Relaxed structures: NaGdSe2

Biaxial strain was applied to NaGdSe2 in the (0001) plane. Positive strain is tensile. The atoms and the rest of the lattice relaxed, so that the only stress is the imposed one.

NaGdSe2 (R-3m), spin-polarized, relaxed in PBEsol0:
{"group": "R-3m", "cell": {"a": 4.136, "c": 20.635}, "sites": [["Gd", "3b", 0, 0, 0.5], ["Na", "3a", 0, 0, 0], ["Se", "6c", 0, 0, 0.2443]]}

NaGdSe2 (R-3m), -0.8% biaxial strain in the (0001) plane, spin-polarized, relaxed in PBEsol:
{"group": "R-3m", "cell": {"a": 4.099, "c": 20.755}, "sites": [["Gd", "3b", 0, 0, 0.5], ["Na", "3a", 0, 0, 0], ["Se", "6c", 0, 0, 0.2442]]}

NaGdSe2 (R-3m), -0.8% biaxial strain in the (0001) plane, spin-polarized, relaxed in r2SCAN:
{"group": "R-3m", "cell": {"a": 4.142, "c": 20.896}, "sites": [["Gd", "3b", 0, 0, 0.5], ["Na", "3a", 0, 0, 0], ["Se", "6c", 0, 0, 0.2445]]}

NaGdSe2 (R-3m), -0.8% biaxial strain in the (0001) plane, spin-polarized, relaxed in HSE06:
{"group": "R-3m", "cell": {"a": 4.145, "c": 21.008}, "sites": [["Gd", "3b", 0, 0, 0.5], ["Na", "3a", 0, 0, 0], ["Se", "6c", 0, 0, 0.2441]]}

NaGdSe2 (R-3m), -0.8% biaxial strain in the (0001) plane, spin-polarized, relaxed in PBEsol0:
{"group": "R-3m", "cell": {"a": 4.103, "c": 20.762}, "sites": [["Gd", "3b", 0, 0, 0.5], ["Na", "3a", 0, 0, 0], ["Se", "6c", 0, 0, 0.2445]]}

NaGdSe2 (R-3m), -1.6% biaxial strain in the (0001) plane, spin-polarized, relaxed in PBEsol:
{"group": "R-3m", "cell": {"a": 4.065, "c": 20.891}, "sites": [["Gd", "3b", 0, 0, 0.5], ["Na", "3a", 0, 0, 0], ["Se", "6c", 0, 0, 0.2444]]}

NaGdSe2 (R-3m), -1.6% biaxial strain in the (0001) plane, spin-polarized, relaxed in r2SCAN:
{"group": "R-3m", "cell": {"a": 4.109, "c": 21.019}, "sites": [["Gd", "3b", 0, 0, 0.5], ["Na", "3a", 0, 0, 0], ["Se", "6c", 0, 0, 0.2447]]}

NaGdSe2 (R-3m), -1.6% biaxial strain in the (0001) plane, spin-polarized, relaxed in HSE06:
{"group": "R-3m", "cell": {"a": 4.111, "c": 21.128}, "sites": [["Gd", "3b", 0, 0, 0.5], ["Na", "3a", 0, 0, 0], ["Se", "6c", 0, 0, 0.2444]]}

NaGdSe2 (R-3m), -1.6% biaxial strain in the (0001) plane, spin-polarized, relaxed in PBEsol0:
{"group": "R-3m", "cell": {"a": 4.07, "c": 20.889}, "sites": [["Gd", "3b", 0, 0, 0.5], ["Na", "3a", 0, 0, 0], ["Se", "6c", 0, 0, 0.2447]]}

NaGdSe2 (R-3m), -2.4% biaxial strain in the (0001) plane, spin-polarized, relaxed in PBEsol:
{"group": "R-3m", "cell": {"a": 4.032, "c": 21.028}, "sites": [["Gd", "3b", 0, 0, 0.5], ["Na", "3a", 0, 0, 0], ["Se", "6c", 0, 0, 0.2446]]}

NaGdSe2 (R-3m), -2.4% biaxial strain in the (0001) plane, spin-polarized, relaxed in r2SCAN:
{"group": "R-3m", "cell": {"a": 4.075, "c": 21.142}, "sites": [["Gd", "3b", 0, 0, 0.5], ["Na", "3a", 0, 0, 0], ["Se", "6c", 0, 0, 0.2449]]}

NaGdSe2 (R-3m), -2.4% biaxial strain in the (0001) plane, spin-polarized, relaxed in HSE06:
{"group": "R-3m", "cell": {"a": 4.078, "c": 21.249}, "sites": [["Gd", "3b", 0, 0, 0.5], ["Na", "3a", 0, 0, 0], ["Se", "6c", 0, 0, 0.2446]]}

NaGdSe2 (R-3m), -2.4% biaxial strain in the (0001) plane, spin-polarized, relaxed in PBEsol0:
{"group": "R-3m", "cell": {"a": 4.037, "c": 21.015}, "sites": [["Gd", "3b", 0, 0, 0.5], ["Na", "3a", 0, 0, 0], ["Se", "6c", 0, 0, 0.2449]]}

NaGdSe2 (R-3m), -2.4% biaxial strain in the (0001) plane, other dimensions held, spin-polarized, relaxed in PBEsol:
{"group": "R-3m", "cell": {"a": 4.032, "c": 20.618}, "sites": [["Gd", "3b", 0, 0, 0.5], ["Na", "3a", 0, 0, 0], ["Se", "6c", 0, 0, 0.2455]]}

NaGdSe2 (R-3m), -2.4% biaxial strain in the (0001) plane, other dimensions held, spin-polarized, relaxed in r2SCAN:
{"group": "R-3m", "cell": {"a": 4.075, "c": 20.776}, "sites": [["Gd", "3b", 0, 0, 0.5], ["Na", "3a", 0, 0, 0], ["Se", "6c", 0, 0, 0.2457]]}

NaGdSe2 (R-3m), -2.4% biaxial strain in the (0001) plane, other dimensions held, spin-polarized, relaxed in HSE06:
{"group": "R-3m", "cell": {"a": 4.078, "c": 20.891}, "sites": [["Gd", "3b", 0, 0, 0.5], ["Na", "3a", 0, 0, 0], ["Se", "6c", 0, 0, 0.2454]]}

NaGdSe2 (R-3m), -2.4% biaxial strain in the (0001) plane, other dimensions held, spin-polarized, relaxed in PBEsol0:
{"group": "R-3m", "cell": {"a": 4.037, "c": 20.635}, "sites": [["Gd", "3b", 0, 0, 0.5], ["Na", "3a", 0, 0, 0], ["Se", "6c", 0, 0, 0.2458]]}
